Relaxed structures: Ba2DySbO6

In Ba2DySbO6, every Dy atom was replaced by La or Gd. Each began in the structure of Ba2DySbO6, and the atoms and the lattice relaxed within its symmetry.

Ba2DySbO6 (Fm-3m), spin-polarized, relaxed in GAM (VASP):
{"group": "Fm-3m", "cell": {"a": 8.561}, "sites": [["Ba", "8c", 0.25, 0.25, 0.25], ["Dy", "4a", 0, 0, 0], ["O", "24e", 0, 0, 0.2659], ["Sb", "4b", 0, 0, 0.5]]}

Ba2LaSbO6 (Fm-3m), unstable to distortion according to a learned potential, relaxed in PBEsol (VASP):
{"group": "Fm-3m", "cell": {"a": 8.626}, "sites": [["Ba", "8c", 0.25, 0.25, 0.25], ["La", "4a", 0, 0, 0], ["O", "24e", 0, 0, 0.2686], ["Sb", "4b", 0, 0, 0.5]]}

Ba2LaSbO6 (Fm-3m), unstable to distortion according to a learned potential, relaxed in GAM (VASP):
{"group": "Fm-3m", "cell": {"a": 8.743}, "sites": [["Ba", "8c", 0.25, 0.25, 0.25], ["La", "4a", 0, 0, 0], ["O", "24e", 0, 0, 0.271], ["Sb", "4b", 0, 0, 0.5]]}

Ba2GdSbO6 (Fm-3m), spin-polarized, relaxed in PBEsol (VASP):
{"group": "Fm-3m", "cell": {"a": 8.46}, "sites": [["Ba", "8c", 0.25, 0.25, 0.25], ["Gd", "4a", 0, 0, 0], ["O", "24e", 0, 0, 0.2641], ["Sb", "4b", 0, 0, 0.5]]}

Ba2GdSbO6 (Fm-3m), spin-polarized, relaxed in GAM (VASP):
{"group": "Fm-3m", "cell": {"a": 8.594}, "sites": [["Ba", "8c", 0.25, 0.25, 0.25], ["Gd", "4a", 0, 0, 0], ["O", "24e", 0, 0, 0.267], ["Sb", "4b", 0, 0, 0.5]]}

Ba2GdSbO6 (Fm-3m), spin-polarized, relaxed in r2SCAN (VASP):
{"group": "Fm-3m", "cell": {"a": 8.494}, "sites": [["Ba", "8c", 0.25, 0.25, 0.25], ["Gd", "4a", 0, 0, 0], ["O", "24e", 0, 0, 0.2656], ["Sb", "4b", 0, 0, 0.5]]}

Ba2LaSbO6 (Fm-3m), held on the lattice of Ba2DySbO6, relaxed in PBEsol (VASP):
{"group": "Fm-3m", "cell": {"a": 8.415}, "sites": [["Ba", "8c", 0.25, 0.25, 0.25], ["La", "4a", 0, 0, 0], ["O", "24e", 0, 0, 0.2676], ["Sb", "4b", 0, 0, 0.5]]}

Ba2LaSbO6 (Fm-3m), held on the lattice of Ba2DySbO6, relaxed in GAM (VASP):
{"group": "Fm-3m", "cell": {"a": 8.561}, "sites": [["Ba", "8c", 0.25, 0.25, 0.25], ["La", "4a", 0, 0, 0], ["O", "24e", 0, 0, 0.2701], ["Sb", "4b", 0, 0, 0.5]]}

Ba2LaSbO6 (Fm-3m), held on the lattice of Ba2DySbO6, relaxed in r2SCAN (VASP):
{"group": "Fm-3m", "cell": {"a": 8.446}, "sites": [["Ba", "8c", 0.25, 0.25, 0.25], ["La", "4a", 0, 0, 0], ["O", "24e", 0, 0, 0.2691], ["Sb", "4b", 0, 0, 0.5]]}
